Magnetic moments of BaFe2As2 (I4/mmm)

The starting structure is Materials Project mp-1232847.

Method
VASP relaxed the atoms and the lattice in PBE, with PBE PAW potentials (Fe_pv, As, Ba_sv_GW), a 520 eV cutoff, Gaussian smearing of 0.1 eV and 7×7×4 k-points along the computed cell's own vectors. The spins are collinear and spin–orbit coupling is left out, so no moment has an orbital part. An atom's moment is the part within a sphere round it, so the atoms' moments needn't add up to the cell's. In a test, such moments on V to Ni lay typically 0.2 to 0.4 μB from measured ordered moments. In a test, a search of spin orders like the one below ended with antiparallel spins for three in four known antiferromagnets, and with parallel ones for seven in eight ferromagnets.

Computing times, on virtual CPUs of a shared Intel Xeon server
Method | k-points | Work | Runs | Total CPU time
PBE (VASP) | 7×7×4 | 1 cell of 10 atoms, relaxed | 9 | 26 h
A total includes any relaxation, mostly from another method's geometry, and further runs for band edges, spin states, other properties or references, whose cells and meshes can differ.

The PBE formation energy is against the pure elements, each relaxed by the same method, and has no fitted corrections. In a test on known compounds, such values lay typically 0.05 eV per atom from measured enthalpies, and over 0.18 in one case of ten. It doesn't show whether the crystal is stable against other compounds.

Structure
The crystal is tetragonal (I4/mmm). Its 10-atom cell in POSCAR format:
BaFe2As2
1.0
6.6561 -1.9922 -0.1096
6.6561 1.9922 -0.1096
-2.2594 0 7.642
Fe As Ba
4 4 2
Direct
0.75 0.75 0.125
0.25 0.25 0.875
0.75 0.75 0.625
0.25 0.25 0.375
0.3479 0.3479 0.174
0.3479 0.3479 0.674
0.6521 0.6521 0.826
0.6521 0.6521 0.326
0 0 0
0 0 0.5

Spin moments in μB, in the same order of atoms:
PBE: 1.45 −1.45 1.45 −1.45 0.00 0.00 0.00 0.00 0.00 0.00

Results
Net spin moment of the 10-atom cell: PBE gives 0.00 μB
Formation energy: PBE gives −0.560 eV/atom
Volume: PBE gives 20.17 Å³ per atom

In PBE the state given has antiparallel spins that cancel, and no gap or one of under 0.1 eV. Its spins started with sizes of 3 μB on Fe. The crystal was first relaxed from a start with parallel spins, and two other patterns of signs were then tried at that geometry. The lower lay 7 meV per atom of Fe below the first state, so it was relaxed in its turn and is the one given. The first had no atom with a moment of 0.1 μB or more, with a net moment of 0.00 μB for this cell. So small a difference leaves the true order open. The relaxation kept the symmetry of the atoms and their starting spins. Any distortions of under 0.02 Å were then averaged out. The crystal started in the space group C2/m and ended in I4/mmm. That change may belong to this one state at 0 K, and need not be seen in a sample.

Experiment
The measured lattice constant a is 3.9625 Å at 300 K (quoted by Inosov et al., 2009; the middle of 9 reports), while PBE gives 3.984 Å. The measured lattice constant c is 13.0168 Å at 297 K (Rotter et al., 2008; the middle of 9 reports), while PBE gives 12.704 Å.